Relaxed structures: Sc3Al2N5

Shear strain was applied to Sc3Al2N5 between [1-100] and [0001]. The strain is the decrease of the right angle between them, in hundredths of a radian. Indices refer to the conventional cell of the ordered crystal (R-3m). On the cubic axes of the simpler crystal in which Al and Sc aren't told apart, [0001] is of the type <111> and [1-100] is of the type <211>. Only the atoms relaxed in the strained cells.

Sc3Al2N5 (R-3m), +1.5% shear strain between [1-100] and [0001], relaxed in PBEsol (VASP):
{"group": "C2/m", "cell": {"a": 5.301, "b": 3.06, "c": 12.485, "beta": 97.28}, "sites": [["Al", "4i", 0.1004, 0, 0.3029], ["N", "2a", 0, 0, 0], ["N", "4i", 0.0977, 0.5, 0.788], ["N", "4i", 0.2013, 0, 0.606], ["Sc", "2d", 0, 0.5, 0.5], ["Sc", "4i", 0.201, 0.5, 0.1061]]}

Sc3Al2N5 (R-3m), +3% shear strain between [1-100] and [0001], relaxed in PBEsol (VASP):
{"group": "C2/m", "cell": {"a": 5.301, "b": 3.06, "c": 12.459, "beta": 96.43}, "sites": [["Al", "4i", 0.0999, 0, 0.3028], ["N", "2a", 0, 0, 0], ["N", "4i", 0.0996, 0.5, 0.7881], ["N", "4i", 0.2005, 0, 0.606], ["Sc", "2d", 0, 0.5, 0.5], ["Sc", "4i", 0.1998, 0.5, 0.1061]]}

Sc3Al2N5 (R-3m), +4.5% shear strain between [1-100] and [0001], relaxed in PBEsol (VASP):
{"group": "C2/m", "cell": {"a": 5.302, "b": 3.06, "c": 12.435, "beta": 95.58}, "sites": [["Al", "4i", 0.0993, 0, 0.3028], ["N", "2a", 0, 0, 0], ["N", "4i", 0.1014, 0.5, 0.7882], ["N", "4i", 0.1997, 0, 0.606], ["Sc", "2d", 0, 0.5, 0.5], ["Sc", "4i", 0.1987, 0.5, 0.106]]}
